Relaxed structures: MgNb2O6

Biaxial strain was applied to MgNb2O6 in the (001) plane. Positive strain is tensile. The atoms and the rest of the lattice relaxed, so that the only stress is the imposed one.

MgNb2O6 (P42/mnm), unstable to distortion according to a learned potential, relaxed in PBEsol (VASP):
{"group": "P4_2/mnm", "cell": {"a": 4.723, "c": 9.15}, "sites": [["Mg", "2a", 0, 0, 0], ["Nb", "4e", 0, 0, 0.3323], ["O", "4f", 0.1896, 0.8104, 0.5], ["O", "8j", 0.2024, 0.7976, 0.1756]]}

MgNb2O6 (P42/mnm), -0.5% biaxial strain in the (001) plane, relaxed in PBEsol (VASP):
{"group": "P4_2/mnm", "cell": {"a": 4.699, "c": 9.18}, "sites": [["Mg", "2a", 0, 0, 0], ["Nb", "4e", 0, 0, 0.3327], ["O", "4f", 0.1901, 0.8099, 0.5], ["O", "8j", 0.2021, 0.7979, 0.1755]]}

MgNb2O6 (P42/mnm), -1% biaxial strain in the (001) plane, relaxed in PBEsol (VASP):
{"group": "P4_2/mnm", "cell": {"a": 4.676, "c": 9.211}, "sites": [["Mg", "2a", 0, 0, 0], ["Nb", "4e", 0, 0, 0.3332], ["O", "4f", 0.1907, 0.8093, 0.5], ["O", "8j", 0.2018, 0.7982, 0.1753]]}

MgNb2O6 (P42/mnm), -1.5% biaxial strain in the (001) plane, relaxed in PBEsol (VASP):
{"group": "P4_2/mnm", "cell": {"a": 4.652, "c": 9.245}, "sites": [["Mg", "2a", 0, 0, 0], ["Nb", "4e", 0, 0, 0.3337], ["O", "4f", 0.1911, 0.8089, 0.5], ["O", "8j", 0.2015, 0.7985, 0.1752]]}

MgNb2O6 (P42/mnm), -1.5% biaxial strain in the (001) plane, other dimensions held, relaxed in PBEsol (VASP):
{"group": "P4_2/mnm", "cell": {"a": 4.652, "c": 9.15}, "sites": [["Mg", "2a", 0, 0, 0], ["Nb", "4e", 0, 0, 0.3332], ["O", "4f", 0.1917, 0.8083, 0.5], ["O", "8j", 0.2015, 0.7985, 0.1742]]}
